Tetragonal AgCuCdSiTe4 from first principles

The starting structure is a calculated one from the Open Quantum Materials Database.

How was it computed?
Our DFT code relaxed the cell in r2SCAN, with our DFT code's soft PAW datasets, plane waves to 500 eV, Gaussian smearing of 0.02 eV. A copy was also relaxed with PBEsol (our DFT code), the machine-learned potential MACE-MPA-0 and the hybrid HSE06 (our DFT code).

Computing times, on virtual CPUs of a shared AMD EPYC server
Method | k-points | One run
r2SCAN (our DFT code) | 5×5×5 | 97 s on 1 CPU
r2SCAN (GPAW) | 5×5×5 | not given
PBEsol (our DFT code) | 5×5×5 | 51 s on 1 CPU
OFR2 (VASP) | 5×5×5 | not given
r2SCAN+rVV10 (our DFT code) | 5×5×5 | 62 s on 1 CPU
HSE06 (our DFT code) | 2×2×2 | 50 s on 1 CPU
MACE-MPA-0 | n/a | under 1 s on 1 CPU
One run is the wall time to compute the 8-atom cell from scratch, at fixed geometry with those k-points, plus any analysis of its bands, orbitals and charges, which differs between methods. Semilocal runs correct the energies, forces and stresses of HSE06 (our DFT code) for a coarse k-mesh, and a single run's time leaves them out.

Where are the atoms?
Tetragonal, I-4 (No. 82), with a = 6.264 Å, c = 12.104 Å
Si 2c (0, 1/2, 1/4)
Cu 2b (0, 0, 1/2)
Ag 2a (0, 0, 0)
Cd 2d (1/2, 0, 1/4)
Te 8g (0.241, 0.285, 0.1217)

Cd has 4 Te at 2.87 Å; Cu has 4 Te at 2.57 Å; Si has 4 Te at 2.55 Å.

What does the calculation predict?
Property | Method and value
Formation energy (eV/atom) | r2SCAN gives −0.226, PBEsol gives −0.125, MACE-MPA-0 gives −0.211, HSE06 gives −0.296
Bulk modulus (GPa) | PBEsol gives 52, MACE-MPA-0 gives 41
Shear modulus (GPa) | PBEsol gives 19, MACE-MPA-0 gives 15

What is known of its stability?
At 0 K, PBEsol finds no imaginary vibration at the zone centre.